Monoclinic VNi3Si4 from first principles

This crystal was derived from CoNi3Si4 (Pm; itself made from NiSi by substitution) by replacing Co by V.

The geometry is from PBEsol (420 eV cutoff) under symmetry constraints. Values from the machine-learned potential MACE-MPA-0 follow a separate relaxation.

Computing times, on virtual CPUs of a shared Intel Xeon (Granite Rapids) server
Method | k-points | One run
PBEsol | 7×11×7 | 2.6 min on 1 CPU
r2SCAN | 7×11×7 | 5.1 min on 1 CPU
MACE-MPA-0 | n/a | under 1 s on 1 CPU
One run is the wall time to compute the 8-atom cell from scratch, at fixed geometry with those k-points, plus any analysis of its bands, orbitals and charges, which differs between methods.

The cell's proportions changed by 27% as it relaxed. The density of states is a broadened average over interpolated bands, and can be 20% or more from the value at the Fermi level itself. The properties listed below are for a state with no moment on Ni.

The crystal is monoclinic (Pm). Its primitive cell in extended XYZ format, in Å:
8
Lattice="5.5947 0 -0.0165 0 -2.8172 0 0.0185 0 -6.1425" pbc="T T T"
Si 4.555 -1.409 -2.664
Si 0.987 0 -3.369
Si 1.783 -1.409 -0.371
Si 3.886 0 -5.893
V 2.777 -1.409 -4.248
Ni 2.812 0 -1.924
Ni 0.054 0 -1.173
Ni 5.598 -1.409 -4.994

At 0 K, MACE-MPA-0 finds no imaginary vibration in a supercell of 16 atoms.

Property | PBEsol | MACE-MPA-0
Formation energy (eV/atom) | −0.471 | −0.402
Volume per atom (Å³) | 12.10 | 12.52
Bulk modulus (GPa) | n/a | 143
Density of states at E_F (states/eV per atom) | 0.45 | n/a

It has no band gap in PBEsol, and the states at the Fermi level are mainly V d, Ni d and Si p. The tight-binding model GFN1-xTB has no result, as it relaxes the crystal to another structure.